Crystal record: SrCuTaS4 (P21/m)

The starting structure is a calculated one from the Alexandria database (agm005053390).

Method
Our DFT code relaxed the cell in r2SCAN, with our DFT code's soft PAW datasets, plane waves to 500 eV, Gaussian smearing of 0.02 eV. A copy was also relaxed with the hybrid HSE06 (our DFT code) and PBEsol (our DFT code).

Computing times, on virtual CPUs of a shared AMD EPYC server
Method | k-points | One run
r2SCAN (our DFT code) | 5×3×4 | 95 s on 1 CPU
r2SCAN (VASP) | 5×3×4 | not given
PBEsol (our DFT code) | 5×3×4 | 58 s on 1 CPU
r2SCAN+D3(BJ)-ATM+SOC (our DFT code) | 5×3×4 | 57 s on 4 CPUs
MGGAC (VASP) | 5×3×4 | not given
HSE06 (our DFT code) | 5×3×4 | 62 s on 4 CPUs
One run is the wall time to compute the 14-atom cell from scratch, at fixed geometry with those k-points, plus any analysis of its bands, orbitals and charges, which differs between methods.

The formation energy's elemental references include the S8 molecule.

Structure
data_SrCuTaS4
_symmetry_space_group_name_H-M 'P21/m'
_symmetry_Int_Tables_number 11
_cell_length_a 5.667
_cell_length_b 8.628
_cell_length_c 7.641
_cell_angle_alpha 90
_cell_angle_beta 99.02
_cell_angle_gamma 90
loop_
_atom_site_label
_atom_site_fract_x
_atom_site_fract_y
_atom_site_fract_z
S1 0.5174 0.25 0.5284
S2 0.4084 0.25 0.0418
S3 0.9699 0.0438 0.2597
Cu1 0.7174 0.25 0.2878
Sr1 0.149 0.75 0.1272
Ta1 0.2272 0.25 0.2883

Stability
At 0 K, PBEsol finds it unstable, with imaginary vibration at the zone centre (down to 34i cm⁻¹).

Properties
Property | r2SCAN | HSE06 | PBEsol
Band gap (eV) | 2.26 | 3.08 | 1.94
Formation energy (eV/atom) | −1.305 | −1.244 | −1.103
Volume per atom (Å³) | 26.36 | 27.46 | 25.05
Bulk modulus (GPa) | n/a | n/a | 19
Harmonic-mean electron mass (m_e) | n/a | n/a | 1.164
Shear modulus (GPa) | n/a | n/a | 8

In r2SCAN the gap is direct; the valence edge is mainly S p and Cu d. The machine-learned potential PET-OMat-S+D3(BJ) has no result, as it relaxes the parent to another structure.